Relaxed structures: In8PAs6Sb

In In8PAs6Sb, one In atom in 16 (next to 2 As, 1 P and 1 Sb) was replaced by Al or Ge. All runs used one cell of 32 atoms, in which the atoms and the lattice relaxed.

Al substituting for In (next to 2 As, 1 P and 1 Sb) in In8PAs6Sb (Fmm2), 1 in 16, relaxed in r2SCAN:
32
Lattice="-8.6521 0 -0.0081 -0.0057 -8.6382 -6.0979 0.0057 -8.6382 6.0979" pbc="T T T"
P -8.55 -8.638 -4.677
Sb -4.424 -8.638 -4.664
In -8.623 -10.702 -3.113
In -8.623 -6.575 -3.113
In -4.332 -10.921 -3.047
In -4.332 -6.355 -3.047
As -2.151 -10.792 -1.572
As -2.151 -6.485 -1.572
As -2.177 -15.087 -1.507
As -6.486 -10.831 -1.535
As -6.486 -6.445 -1.535
As -2.177 -2.189 -1.507
As -6.499 -15.218 -1.438
As -6.499 -2.059 -1.438
In -2.299 -8.638 -0.051
In -6.489 -12.985 0.011
In -2.163 -12.918 0.012
In -6.36 -8.638 -0.047
In -2.163 -4.358 0.012
In -6.489 -4.291 0.011
As -8.649 -13.018 1.528
As -4.332 -12.843 1.532
P -4.328 -8.638 1.519
Sb -0.008 -8.638 1.528
As -4.332 -4.433 1.532
As -8.649 -4.258 1.528
In -8.636 -10.92 3.123
In -4.347 -10.693 3.065
In -4.347 -6.583 3.065
In -8.636 -6.357 3.123
Al -6.632 -8.638 6.054
In -2.019 -8.638 6.066

Al substituting for In (next to 2 As, 1 P and 1 Sb) in In8PAs6Sb (Fmm2), 1 in 16, relaxed in PBEsol:
32
Lattice="-8.639 0 -0.0037 -0.0026 -8.624 -6.0602 0.0026 -8.624 6.0602" pbc="T T T"
P -8.542 -8.624 -4.638
Sb -4.413 -8.624 -4.634
In -8.609 -10.681 -3.087
In -8.609 -6.567 -3.087
In -4.323 -10.905 -3.025
In -4.323 -6.343 -3.025
As -2.144 -10.773 -1.56
As -2.144 -6.475 -1.56
As -2.173 -15.064 -1.497
As -6.474 -10.812 -1.522
As -6.474 -6.436 -1.522
As -2.173 -2.184 -1.497
As -6.486 -15.191 -1.429
As -6.486 -2.057 -1.429
In -6.479 -12.965 0.013
In -2.161 -12.898 0.012
In -6.347 -8.624 -0.044
In -2.3 -8.624 -0.048
In -2.161 -4.35 0.012
In -6.479 -4.283 0.013
As -8.636 -13 1.522
As -4.324 -12.82 1.525
P -4.321 -8.624 1.512
Sb -0.007 -8.624 1.518
As -4.324 -4.428 1.525
As -8.636 -4.248 1.522
In -4.342 -10.672 3.048
In -4.342 -6.576 3.048
In -8.626 -10.905 3.107
In -8.626 -6.343 3.107
Al -6.634 -8.624 6.021
In -2.017 -8.624 6.03

Ge substituting for In (next to 2 As, 1 P and 1 Sb) in In8PAs6Sb (Fmm2), 1 in 16, relaxed in r2SCAN:
32
Lattice="-8.7262 0 -0.0061 -0.0043 -8.6438 -6.1046 0.0043 -8.6438 6.1046" pbc="T T T"
P -8.633 -8.644 -4.692
Sb -4.407 -8.644 -4.65
In -8.699 -10.716 -3.107
In -8.699 -6.572 -3.107
In -4.384 -10.953 -3.034
In -4.384 -6.334 -3.034
As -2.178 -10.797 -1.586
As -2.178 -6.491 -1.586
As -6.552 -15.229 -1.452
As -2.198 -15.084 -1.507
As -6.551 -10.843 -1.538
As -6.551 -6.445 -1.538
As -2.198 -2.203 -1.507
As -6.552 -2.059 -1.452
In -2.323 -8.644 -0.061
In -6.551 -12.989 0.034
In -2.181 -12.913 0.022
In -6.411 -8.644 -0.047
In -2.181 -4.375 0.022
In -6.551 -4.299 0.034
Ge -6.652 0 -0.005
As -0.001 -13.021 1.541
As -4.372 -12.846 1.529
P -4.363 -8.644 1.507
Sb -0.011 -8.644 1.508
As -4.372 -4.441 1.529
As -0.001 -4.267 1.541
In -0.006 -10.909 3.134
In -4.364 -10.688 3.064
In -4.364 -6.6 3.064
In -0.006 -6.379 3.134
In -2.022 -8.644 6.041

Ge substituting for In (next to 2 As, 1 P and 1 Sb) in In8PAs6Sb (Fmm2), 1 in 16, relaxed in PBEsol:
32
Lattice="-8.6967 0 -0.0061 -0.0044 -8.6061 -6.0743 0.0044 -8.6061 6.0743" pbc="T T T"
Ge -6.632 -8.606 -6.077
P -8.602 -8.606 -4.669
Sb -4.389 -8.606 -4.625
In -8.667 -10.665 -3.093
In -8.667 -6.547 -3.093
In -4.371 -10.909 -3.02
In -4.371 -6.303 -3.02
As -2.168 -10.747 -1.584
As -2.168 -6.465 -1.584
As -2.193 -15.016 -1.497
As -6.529 -10.795 -1.53
As -6.529 -6.418 -1.53
As -2.193 -2.197 -1.497
As -6.531 -15.161 -1.447
As -6.531 -2.051 -1.447
In -2.319 -8.606 -0.061
In -6.53 -12.933 0.035
In -2.173 -12.85 0.023
In -6.388 -8.606 -0.044
In -2.173 -4.362 0.023
In -6.53 -4.279 0.035
As -0.002 -12.964 1.535
As -4.357 -12.785 1.521
P -4.348 -8.606 1.499
Sb -0.013 -8.606 1.497
As -4.357 -4.428 1.521
As -0.002 -4.249 1.535
In -0.008 -10.86 3.12
In -4.35 -10.636 3.052
In -4.35 -6.576 3.052
In -0.008 -6.353 3.12
In -2.011 -8.606 6.011
